Relaxed structures: NaLaTi2O6

Shear strain was applied to NaLaTi2O6 between [110] and [001]. The strain is the decrease of the right angle between them, in hundredths of a radian. Only the atoms relaxed in the strained cells.

NaLaTi2O6 (I-42m), +1.5% shear strain between [110] and [001], relaxed in PBEsol (VASP) (doubtful: the cells may differ in a second way, such as a distortion that only some of them made, so their differences needn't come from the stated change):
{"group": "Cm", "cell": {"a": 7.644, "b": 7.644, "c": 5.418, "beta": 133.99}, "sites": [["La", "2a", 0.008, 0.5, 0.0003], ["Na", "2a", 0.004, 0, 0.0071], ["O", "2a", 0.0191, 0.5, 0.4534], ["O", "2a", 0.4659, 0.5, 0.5281], ["O", "4b", 0.2458, 0.2711, 0.9979], ["O", "4b", 0.2506, 0.2039, 0.5047], ["Ti", "4b", 0.005, 0.2481, 0.5029]]}

NaLaTi2O6 (I-42m), +3% shear strain between [110] and [001], relaxed in PBEsol (VASP):
{"group": "Cm", "cell": {"a": 7.645, "b": 7.644, "c": 5.377, "beta": 133.56}, "sites": [["La", "2a", 0.0034, 0.5, 0.0005], ["Na", "2a", 0.0043, 0, 0.0011], ["O", "2a", 0.0483, 0.5, 0.5055], ["O", "2a", 0.4382, 0.5, 0.4776], ["O", "4b", 0.2467, 0.2427, 0.9992], ["O", "4b", 0.2511, 0.2015, 0.5061], ["Ti", "4b", 0.0051, 0.2482, 0.5024]]}

NaLaTi2O6 (I-42m), +4.5% shear strain between [110] and [001], relaxed in PBEsol (VASP):
{"group": "Cm", "cell": {"a": 7.646, "b": 7.644, "c": 5.337, "beta": 133.12}, "sites": [["La", "2a", 0.0056, 0.5, 0.0011], ["Na", "2a", 0.0055, 0, 0.0022], ["O", "2a", 0.0474, 0.5, 0.5055], ["O", "2a", 0.4368, 0.5, 0.4763], ["O", "4b", 0.2452, 0.2426, 0.9985], ["O", "4b", 0.25, 0.2012, 0.5048], ["Ti", "4b", 0.0072, 0.2473, 0.5041]]}
